Relaxed structures: Hf4Co7Ge6

In Hf4Co7Ge6, one Co atom in 14 (6-fold site) was replaced by Ni or Ir. All runs used one cell of 34 atoms, in which the atoms and the lattice relaxed.

Hf4Co7Ge6 (Im-3m), relaxed in r2SCAN+rVV10:
{"group": "Im-3m", "cell": {"a": 7.755}, "sites": [["Co", "2a", 0, 0, 0], ["Co", "12d", 0, 0.25, 0.5], ["Ge", "12e", 0, 0, 0.3183], ["Hf", "8c", 0.25, 0.25, 0.25]]}

Hf4Co7Ge6 (Im-3m), relaxed in HSEsol:
{"group": "Im-3m", "cell": {"a": 7.696}, "sites": [["Co", "2a", 0, 0, 0], ["Co", "12d", 0, 0.25, 0.5], ["Ge", "12e", 0, 0, 0.3191], ["Hf", "8c", 0.25, 0.25, 0.25]]}

Ni substituting for Co (6-fold site) in Hf4Co7Ge6 (Im-3m), 1 in 14, relaxed in r2SCAN:
{"group": "Pm-3m", "cell": {"a": 7.791}, "sites": [["Co", "1b", 0.5, 0.5, 0.5], ["Co", "12h", 0, 0.2495, 0.5], ["Ge", "6e", 0, 0, 0.3209], ["Ge", "6f", 0.1806, 0.5, 0.5], ["Hf", "8g", 0.2506, 0.2506, 0.2506], ["Ni", "1a", 0, 0, 0]]}

Ni substituting for Co (6-fold site) in Hf4Co7Ge6 (Im-3m), 1 in 14, relaxed in PBEsol:
{"group": "Pm-3m", "cell": {"a": 7.758}, "sites": [["Co", "1b", 0.5, 0.5, 0.5], ["Co", "12h", 0, 0.2497, 0.5], ["Ge", "6e", 0, 0, 0.32], ["Ge", "6f", 0.1817, 0.5, 0.5], ["Hf", "8g", 0.2506, 0.2506, 0.2506], ["Ni", "1a", 0, 0, 0]]}

Ni substituting for Co (6-fold site) in Hf4Co7Ge6 (Im-3m), 1 in 14, relaxed in r2SCAN+rVV10:
{"group": "Pm-3m", "cell": {"a": 7.766}, "sites": [["Co", "1b", 0.5, 0.5, 0.5], ["Co", "12h", 0, 0.2495, 0.5], ["Ge", "6e", 0, 0, 0.3205], ["Ge", "6f", 0.1809, 0.5, 0.5], ["Hf", "8g", 0.2506, 0.2506, 0.2506], ["Ni", "1a", 0, 0, 0]]}

Ni substituting for Co (6-fold site) in Hf4Co7Ge6 (Im-3m), 1 in 14, relaxed in HSE06:
{"group": "Pm-3m", "cell": {"a": 7.776}, "sites": [["Co", "1b", 0.5, 0.5, 0.5], ["Co", "12h", 0, 0.2481, 0.5], ["Ge", "6e", 0, 0, 0.3216], ["Ge", "6f", 0.1792, 0.5, 0.5], ["Hf", "8g", 0.2506, 0.2506, 0.2506], ["Ni", "1a", 0, 0, 0]]}

Ni substituting for Co (6-fold site) in Hf4Co7Ge6 (Im-3m), 1 in 14, relaxed in HSEsol:
{"group": "Pm-3m", "cell": {"a": 7.71}, "sites": [["Co", "1b", 0.5, 0.5, 0.5], ["Co", "12h", 0, 0.2482, 0.5], ["Ge", "6e", 0, 0, 0.3213], ["Ge", "6f", 0.1795, 0.5, 0.5], ["Hf", "8g", 0.2505, 0.2505, 0.2505], ["Ni", "1a", 0, 0, 0]]}

Ir substituting for Co (6-fold site) in Hf4Co7Ge6 (Im-3m), 1 in 14, relaxed in r2SCAN:
{"group": "Pm-3m", "cell": {"a": 7.804}, "sites": [["Co", "1b", 0.5, 0.5, 0.5], ["Co", "12h", 0, 0.2519, 0.5], ["Ge", "6e", 0, 0, 0.3254], ["Ge", "6f", 0.1823, 0.5, 0.5], ["Hf", "8g", 0.2496, 0.2496, 0.2496], ["Ir", "1a", 0, 0, 0]]}

Ir substituting for Co (6-fold site) in Hf4Co7Ge6 (Im-3m), 1 in 14, relaxed in PBEsol:
{"group": "Pm-3m", "cell": {"a": 7.772}, "sites": [["Co", "1b", 0.5, 0.5, 0.5], ["Co", "12h", 0, 0.252, 0.5], ["Ge", "6e", 0, 0, 0.325], ["Ge", "6f", 0.1834, 0.5, 0.5], ["Hf", "8g", 0.2494, 0.2494, 0.2494], ["Ir", "1a", 0, 0, 0]]}

Ir substituting for Co (6-fold site) in Hf4Co7Ge6 (Im-3m), 1 in 14, relaxed in r2SCAN+rVV10:
{"group": "Pm-3m", "cell": {"a": 7.78}, "sites": [["Co", "1b", 0.5, 0.5, 0.5], ["Co", "12h", 0, 0.2519, 0.5], ["Ge", "6e", 0, 0, 0.3253], ["Ge", "6f", 0.1827, 0.5, 0.5], ["Hf", "8g", 0.2496, 0.2496, 0.2496], ["Ir", "1a", 0, 0, 0]]}

Ir substituting for Co (6-fold site) in Hf4Co7Ge6 (Im-3m), 1 in 14, relaxed in HSE06:
{"group": "Pm-3m", "cell": {"a": 7.786}, "sites": [["Co", "1b", 0.5, 0.5, 0.5], ["Co", "12h", 0, 0.2525, 0.5], ["Ge", "6e", 0, 0, 0.3265], ["Ge", "6f", 0.1821, 0.5, 0.5], ["Hf", "8g", 0.2489, 0.2489, 0.2489], ["Ir", "1a", 0, 0, 0]]}

Ir substituting for Co (6-fold site) in Hf4Co7Ge6 (Im-3m), 1 in 14, relaxed in HSEsol:
{"group": "Pm-3m", "cell": {"a": 7.722}, "sites": [["Co", "1b", 0.5, 0.5, 0.5], ["Co", "12h", 0, 0.2525, 0.5], ["Ge", "6e", 0, 0, 0.3267], ["Ge", "6f", 0.1823, 0.5, 0.5], ["Hf", "8g", 0.249, 0.249, 0.249], ["Ir", "1a", 0, 0, 0]]}
